Relaxed structures: Mo2V2STe7

In Mo2V2STe7, every Mo atom was replaced by Sn, W or Re. Each began in the structure of Mo2V2STe7, and the atoms and the lattice relaxed within its symmetry.

Mo2V2STe7 (P3m1), spin-polarized, relaxed in r2SCAN+D3(BJ) (VASP):
{"group": "P3m1", "cell": {"a": 3.521, "c": 27.381}, "sites": [["Mo", "1a", 0, 0, 0.3664], ["Mo", "1a", 0, 0, 0.8792], ["S", "1a", 0, 0, 0.1849], ["Te", "1a", 0, 0, 0.0715], ["Te", "1a", 0, 0, 0.5586], ["Te", "1a", 0, 0, 0.6868], ["Te", "1c", "2/3", "1/3", 0.3006], ["Te", "1c", "2/3", "1/3", 0.4321], ["Te", "1c", "2/3", "1/3", 0.8134], ["Te", "1c", "2/3", "1/3", 0.945], ["V", "1c", "2/3", "1/3", 0.1387], ["V", "1c", "2/3", "1/3", 0.6227]]}

Sn2V2STe7 (P3m1), spin-polarized, relaxed in rev-vdW-DF2 (VASP):
{"group": "P3m1", "cell": {"a": 3.567, "c": 28.942}, "sites": [["S", "1a", 0, 0, 0.1814], ["Sn", "1a", 0, 0, 0.3659], ["Sn", "1a", 0, 0, 0.8791], ["Te", "1a", 0, 0, 0.0755], ["Te", "1a", 0, 0, 0.5624], ["Te", "1a", 0, 0, 0.683], ["Te", "1c", "2/3", "1/3", 0.2865], ["Te", "1c", "2/3", "1/3", 0.4464], ["Te", "1c", "2/3", "1/3", 0.7981], ["Te", "1c", "2/3", "1/3", 0.9602], ["V", "1c", "2/3", "1/3", 0.1389], ["V", "1c", "2/3", "1/3", 0.6227]]}

W2V2STe7 (P3m1), spin-polarized, relaxed in rev-vdW-DF2 (VASP):
{"group": "P3m1", "cell": {"a": 3.506, "c": 27.322}, "sites": [["S", "1a", 0, 0, 0.185], ["Te", "1a", 0, 0, 0.0709], ["Te", "1a", 0, 0, 0.5578], ["Te", "1a", 0, 0, 0.6872], ["Te", "1c", "2/3", "1/3", 0.3003], ["Te", "1c", "2/3", "1/3", 0.4347], ["Te", "1c", "2/3", "1/3", 0.8112], ["Te", "1c", "2/3", "1/3", 0.9456], ["V", "1c", "2/3", "1/3", 0.1387], ["V", "1c", "2/3", "1/3", 0.6225], ["W", "1a", 0, 0, 0.3676], ["W", "1a", 0, 0, 0.8784]]}
